CdHg5Te6 (Pm)

The starting structure is that of HgTe (F-43m), with 1/6 of the Hg replaced by Cd in one ordered arrangement.

How was it computed?
Our DFT code relaxed the cell in PBE, with our DFT code's soft PAW datasets, plane waves to 420 eV, Gaussian smearing of 0.02 eV. A copy was also relaxed with the machine-learned potential PET-OMat-S and AM05 (VASP).

Computing times, on virtual CPUs of a shared Intel Xeon (Granite Rapids) server
Method | k-points | One run
PBE (our DFT code) | 3×5×2 | 4 min on 1 CPU
AM05 (VASP) | 3×5×2 | not given
revTPSS (VASP) | 3×5×2 | not given
PET-OMat-S | n/a | 1.1 s on 1 CPU
One run is the wall time to compute the 12-atom cell from scratch, at fixed geometry with those k-points, plus any analysis of its bands, orbitals and charges, which differs between methods.

What does the calculation predict?
Property | Method and value
Formation energy (eV/atom) | PBE gives −0.214, PET-OMat-S gives −0.208, AM05 gives −0.218
Volume per atom (Å³) | PBE gives 36.73, PET-OMat-S gives 36.96, AM05 gives 35.02
Bulk modulus (GPa) | PBE gives 34, PET-OMat-S gives 34
Highest TO phonon at Γ (cm⁻¹) | PBE gives 136, PET-OMat-S gives 135

It has no band gap in PBE. The force field Stillinger-Weber disagrees on the highest TO phonon at Γ, giving 192 cm⁻¹.

What has been measured?
The measured band gap is 0.005 eV at 2 K (Teppe et al., 2016; one of 2 reports; on samples of about this composition whose sites are disordered), while PBE gives 0.00 eV.

What is known of its stability?
At 0 K, PBE finds no imaginary vibration at the zone centre.

Where are the atoms?
The crystal is monoclinic (Pm). Its primitive cell in extended XYZ format, in Å:
12
Lattice="8.1295 0 0.0133 0 4.7111 0 0.0188 0 11.5072" pbc="T T T"
Cd 6.784 2.356 3.842
Te 8.13 0 2.899
Te 1.371 2.356 10.551
Te 2.719 0 6.72
Te 4.077 2.356 2.884
Te 5.437 0 10.551
Te 6.785 2.356 6.712
Hg 8.128 0 0.018
Hg 1.362 2.356 7.676
Hg 2.72 0 3.846
Hg 4.083 2.356 11.513
Hg 5.433 0 7.677